Relaxed structures: CoAs2

In CoAs2, every Co atom was replaced by Fe, Ni, Ru or Os. Each began in the structure of CoAs2, and the atoms and the lattice relaxed within its symmetry.

OsAs2 (Pnnm), held on the lattice of CoAs2, relaxed in PBE (VASP):
{"group": "Pnnm", "cell": {"a": 5.119, "b": 5.902, "c": 3.113}, "sites": [["As", "4g", 0.1716, 0.3672, 0], ["Os", "2a", 0, 0, 0]]}
